Relaxed structures: SnSb2Te4

Sheets with different numbers of (0001) layers were taken from layered SnSb2Te4, stacked as in the bulk. Each sheet stands free in vacuum, and its atoms and in-plane lattice relaxed.

SnSb2Te4 (R-3m), relaxed in rev-vdW-DF2 (Quantum ESPRESSO):
{"group": "R-3m", "cell": {"a": 4.372, "c": 41.339}, "sites": [["Sb", "6c", 0, 0, 0.4269], ["Sn", "3a", 0, 0, 0], ["Te", "6c", 0, 0, 0.1342], ["Te", "6c", 0, 0, 0.2875]]}
